Relaxed structures: RbKAg2Te2

In RbKAg2Te2, every K atom was replaced by Li, Na, Cs or Tl. Each began in the structure of RbKAg2Te2, and the atoms and the lattice relaxed within its symmetry.

RbKAg2Te2 (P-3m1), relaxed in PBEsol (Quantum ESPRESSO):
{"group": "P-3m1", "cell": {"a": 4.746, "c": 9.883}, "sites": [["Ag", "2d", "1/3", "2/3", 0.2614], ["K", "1b", 0, 0, 0.5], ["Rb", "1a", 0, 0, 0], ["Te", "2d", "1/3", "2/3", 0.7413]]}

RbLiAg2Te2 (P-3m1), unstable to distortion according to a learned potential, relaxed in PBEsol (Quantum ESPRESSO):
{"group": "P-3m1", "cell": {"a": 4.646, "c": 8.612}, "sites": [["Ag", "2d", "1/3", "2/3", 0.3791], ["Li", "1b", 0, 0, 0.5], ["Rb", "1a", 0, 0, 0], ["Te", "2d", "1/3", "2/3", 0.7204]]}

RbLiAg2Te2 (P-3m1), unstable to distortion according to a learned potential, relaxed in r2SCAN (VASP):
{"group": "P-3m1", "cell": {"a": 4.724, "c": 8.718}, "sites": [["Ag", "2d", "1/3", "2/3", 0.3696], ["Li", "1b", 0, 0, 0.5], ["Rb", "1a", 0, 0, 0], ["Te", "2d", "1/3", "2/3", 0.7171]]}

RbNaAg2Te2 (P-3m1), relaxed in PBEsol (Quantum ESPRESSO) (doubtful: two programs disagree under PBEsol):
{"group": "P-3m1", "cell": {"a": 4.762, "c": 8.725}, "sites": [["Ag", "2d", "1/3", "2/3", 0.3298], ["Na", "1b", 0, 0, 0.5], ["Rb", "1a", 0, 0, 0], ["Te", "2d", "1/3", "2/3", 0.7179]]}

RbCsAg2Te2 (P-3m1), relaxed in PBEsol (Quantum ESPRESSO):
{"group": "P-3m1", "cell": {"a": 4.764, "c": 10.601}, "sites": [["Ag", "2d", "1/3", "2/3", 0.2397], ["Cs", "1b", 0, 0, 0.5], ["Rb", "1a", 0, 0, 0], ["Te", "2d", "1/3", "2/3", 0.759]]}

RbCsAg2Te2 (P-3m1), relaxed in r2SCAN (VASP):
{"group": "P-3m1", "cell": {"a": 4.827, "c": 10.756}, "sites": [["Ag", "2d", "1/3", "2/3", 0.2383], ["Cs", "1b", 0, 0, 0.5], ["Rb", "1a", 0, 0, 0], ["Te", "2d", "1/3", "2/3", 0.7607]]}

RbTlAg2Te2 (P-3m1), relaxed in PBEsol (Quantum ESPRESSO):
{"group": "P-3m1", "cell": {"a": 4.746, "c": 9.455}, "sites": [["Ag", "2d", "1/3", "2/3", 0.2936], ["Rb", "1a", 0, 0, 0], ["Te", "2d", "1/3", "2/3", 0.7366], ["Tl", "1b", 0, 0, 0.5]]}

RbTlAg2Te2 (P-3m1), relaxed in r2SCAN (VASP):
{"group": "P-3m1", "cell": {"a": 4.8, "c": 9.719}, "sites": [["Ag", "2d", "1/3", "2/3", 0.2855], ["Rb", "1a", 0, 0, 0], ["Te", "2d", "1/3", "2/3", 0.7392], ["Tl", "1b", 0, 0, 0.5]]}

RbTlAg2Te2 (P-3m1), held on the lattice of RbKAg2Te2, relaxed in HSE06 (VASP):
{"group": "P-3m1", "cell": {"a": 4.814, "c": 10.123}, "sites": [["Ag", "2d", "1/3", "2/3", 0.2775], ["Rb", "1a", 0, 0, 0], ["Te", "2d", "1/3", "2/3", 0.7377], ["Tl", "1b", 0, 0, 0.5]]}

RbTlAg2Te2 (P-3m1), held on the lattice of RbKAg2Te2, relaxed in PBEsol (Quantum ESPRESSO):
{"group": "P-3m1", "cell": {"a": 4.746, "c": 9.884}, "sites": [["Ag", "2d", "1/3", "2/3", 0.2912], ["Rb", "1a", 0, 0, 0], ["Te", "2d", "1/3", "2/3", 0.7353], ["Tl", "1b", 0, 0, 0.5]]}

RbTlAg2Te2 (P-3m1), held on the lattice of RbKAg2Te2, relaxed in r2SCAN (VASP):
{"group": "P-3m1", "cell": {"a": 4.803, "c": 9.95}, "sites": [["Ag", "2d", "1/3", "2/3", 0.2841], ["Rb", "1a", 0, 0, 0], ["Te", "2d", "1/3", "2/3", 0.7387], ["Tl", "1b", 0, 0, 0.5]]}
